Cubic Fe6AlInC2 from first principles

This crystal was derived from Ti3AlC (Pm-3m) by replacing Ti by Fe, then replacing 50% of the Al by In in an ordered pattern.

PBEsol: plane-wave DFT, gave the structure
SevenNet-l3i5: machine-learned potential, relaxed for itself
r2SCAN: meta-GGA DFT, relaxed for itself

Computing times, on virtual CPUs of a shared Intel Xeon (Granite Rapids) server
Method | k-points | One run
PBEsol | 7×7×7 | 57 s on 1 CPU
r2SCAN | 7×7×7 | 3.2 min on 1 CPU
SevenNet-l3i5 | n/a | under 1 s on 1 CPU
One run is the wall time to compute the 10-atom cell from scratch, at fixed geometry with those k-points, plus any analysis of its bands, orbitals and charges, which differs between methods.

The formation energy's elemental references include diamond-cubic C. The spins were started parallel, and another order may lie lower.

The crystal is cubic (Fm-3m). Its primitive cell in JSON:
{"lattice_angstrom": [[-3.7605, 3.7605, 0.0], [3.7605, 0.0, -3.7605], [0.0, -3.7605, -3.7605]], "species": ["C", "C", "In", "Al", "Fe", "Fe", "Fe", "Fe", "Fe", "Fe"], "fractional": [[0.75, 0.25, 0.25], [0.25, 0.75, 0.75], [0.0, 0.0, 0.0], [0.5, 0.5, 0.5], [0.0, 0.5, 0.5], [0.5, 0.0, 0.0], [0.5, 0.0, 0.5], [0.0, 0.5, 0.0], [0.0, 0.0, 0.5], [0.5, 0.5, 0.0]]}

Property | PBEsol | SevenNet-l3i5 | r2SCAN
Formation energy (eV/atom) | −0.122 | −0.123 | n/a
Spin moment per atom (μB) | 0.62 | n/a | 1.23
Volume per atom (Å³) | 10.64 | 11.04 | n/a
Bulk modulus (GPa) | 244 | 237 | n/a

It has no band gap in PBEsol, and the states at the Fermi level are mainly Fe d.

At 0 K, PBEsol finds no imaginary vibration at the zone centre, though SevenNet-l3i5 finds it unstable, with imaginary vibration in a supercell of 80 atoms (down to 141i cm⁻¹). Its PBEsol energy of mixing from Fe3AlC and Fe3InC in the Pm-3m structure is +12 meV/atom.